Relaxed structures: In2Te3

In In2Te3, every Te atom was replaced by S or Se. Each began in the structure of In2Te3, and the atoms and the lattice relaxed within its symmetry.

In2Te3 (R-3m), relaxed in LDA (CP2K):
{"group": "R-3m", "cell": {"a": 4.253, "c": 28.08}, "sites": [["In", "6c", 0, 0, 0.4007], ["Te", "3a", 0, 0, 0], ["Te", "6c", 0, 0, 0.2123]]}

In2S3 (R-3m), relaxed in PBE+D3(BJ) (GPAW):
{"group": "R-3m", "cell": {"a": 3.804, "c": 26.275}, "sites": [["In", "6c", 0, 0, 0.4008], ["S", "3a", 0, 0, 0], ["S", "6c", 0, 0, 0.219]]}

In2S3 (R-3m), relaxed in LDA (CP2K):
{"group": "R-3m", "cell": {"a": 3.767, "c": 25.922}, "sites": [["In", "6c", 0, 0, 0.4009], ["S", "3a", 0, 0, 0], ["S", "6c", 0, 0, 0.2183]]}

In2Se3 (R-3m), unstable to distortion according to a learned potential, relaxed in LDA (CP2K):
{"group": "R-3m", "cell": {"a": 3.939, "c": 26.84}, "sites": [["In", "6c", 0, 0, 0.401], ["Se", "3a", 0, 0, 0], ["Se", "6c", 0, 0, 0.2156]]}
